CuAg2C3N3Se2S (Cm)

This crystal was modelled from CuCNS (R3m) by replacing 66.7% of the Cu by Ag in an ordered pattern, then replacing 66.7% of the S by Se in an ordered pattern.

We optimised the atoms and lattice with plane-wave r2SCAN in our DFT code, keeping the symmetry. We then ran the hybrid HSE06 (VASP) on the result. For comparison we relaxed it with PBEsol (VASP).

Computing times, on virtual CPUs of a shared AMD EPYC server
Method | k-points | One run
r2SCAN (our DFT code) | 5×4×4 | 1.7 min on 1 CPU
PBEsol (VASP) | 5×4×4 | not given
r2SCAN+D4 (our DFT code) | 5×4×4 | 77 s on 1 CPU
HSE06 (VASP) | 3×3×3 | not given
One run is the wall time to compute the 12-atom cell from scratch, at fixed geometry with those k-points, plus any analysis of its bands, orbitals and charges, which differs between methods.

The formation energy's elemental references include diamond-cubic C and the S8 molecule.

The crystal is monoclinic (Cm). Its primitive cell in extended XYZ format, in Å:
12
Lattice="1.1214 1.9376 5.6931 -7.3535 0.0261 0.0365 3.686 -6.3629 0.0365" pbc="T T T"
C 1.169 -2.223 2.671
C -2.635 0.043 2.452
C -2.323 -4.367 2.488
N 1.21 -2.152 3.835
N -2.737 -0.055 3.604
N -2.358 -4.504 3.64
S 1.128 -2.295 1.014
Se -2.519 0.162 0.646
Se -2.278 -4.207 0.682
Ag 0.081 -0.176 0.082
Ag -3.866 -2.121 0.119
Cu 0.087 -4.093 0.037

Property | r2SCAN | HSE06 | PBEsol
Band gap (eV) | 2.16 | 3.06 | 1.80
Formation energy (eV/atom) | 0.243 | n/a | 0.305
Volume per atom (Å³) | 22.24 | n/a | 21.47
Mean static permittivity | 6.6 | n/a | 6.2
Bulk modulus (GPa) | n/a | n/a | 36
Harmonic-mean electron mass (m_e) | 0.528 | n/a | 0.503

In r2SCAN the gap is indirect.

At 0 K, r2SCAN finds no imaginary vibration at the zone centre. In r2SCAN it is unstable against its elements.